Relaxed structures: YSc2InN4

A uniaxial stress strained YSc2InN4 along [110]. Positive strain is tensile. Indices refer to the conventional cell of the ordered crystal (I4/mmm). On the tetragonal axes of the simpler crystal in which Y and In aren't told apart, [110] is of the type <100>. The atoms and the rest of the lattice relaxed, so that the only stress is the imposed one.

YSc2InN4 (I4/mmm), -0.8% uniaxial strain along [110], relaxed in PBE (Quantum ESPRESSO):
{"group": "Fmmm", "cell": {"a": 6.575, "b": 6.634, "c": 9.322}, "sites": [["In", "4b", 0, 0, 0.5], ["N", "8e", 0.25, 0.25, 0], ["N", "8i", 0, 0, 0.2498], ["Sc", "8f", 0.25, 0.25, 0.25], ["Y", "4a", 0, 0, 0]]}

YSc2InN4 (I4/mmm), -1.6% uniaxial strain along [110], relaxed in PBE (Quantum ESPRESSO):
{"group": "Fmmm", "cell": {"a": 6.522, "b": 6.641, "c": 9.347}, "sites": [["In", "4b", 0, 0, 0.5], ["N", "8e", 0.25, 0.25, 0], ["N", "8i", 0, 0, 0.2495], ["Sc", "8f", 0.25, 0.25, 0.25], ["Y", "4a", 0, 0, 0]]}

YSc2InN4 (I4/mmm), -2.4% uniaxial strain along [110], relaxed in PBE (Quantum ESPRESSO):
{"group": "Fmmm", "cell": {"a": 6.469, "b": 6.648, "c": 9.371}, "sites": [["In", "4b", 0, 0, 0.5], ["N", "8e", 0.25, 0.25, 0], ["N", "8i", 0, 0, 0.2493], ["Sc", "8f", 0.25, 0.25, 0.25], ["Y", "4a", 0, 0, 0]]}

YSc2InN4 (I4/mmm), -2.4% uniaxial strain along [110], relaxed in LDA (VASP):
{"group": "Fmmm", "cell": {"a": 6.355, "b": 6.543, "c": 9.202}, "sites": [["In", "4b", 0, 0, 0.5], ["N", "8e", 0.25, 0.25, 0], ["N", "8i", 0, 0, 0.2494], ["Sc", "8f", 0.25, 0.25, 0.25], ["Y", "4a", 0, 0, 0]]}

YSc2InN4 (I4/mmm), -2.4% uniaxial strain along [110], relaxed in r2SCAN (VASP):
{"group": "Fmmm", "cell": {"a": 6.452, "b": 6.631, "c": 9.337}, "sites": [["In", "4b", 0, 0, 0.5], ["N", "8e", 0.25, 0.25, 0], ["N", "8i", 0, 0, 0.2503], ["Sc", "8f", 0.25, 0.25, 0.25], ["Y", "4a", 0, 0, 0]]}

YSc2InN4 (I4/mmm), -2.4% uniaxial strain along [110], other dimensions held, relaxed in PBE (Quantum ESPRESSO):
{"group": "Fmmm", "cell": {"a": 6.469, "b": 6.628, "c": 9.296}, "sites": [["In", "4b", 0, 0, 0.5], ["N", "8e", 0.25, 0.25, 0], ["N", "8i", 0, 0, 0.2496], ["Sc", "8f", 0.25, 0.25, 0.25], ["Y", "4a", 0, 0, 0]]}
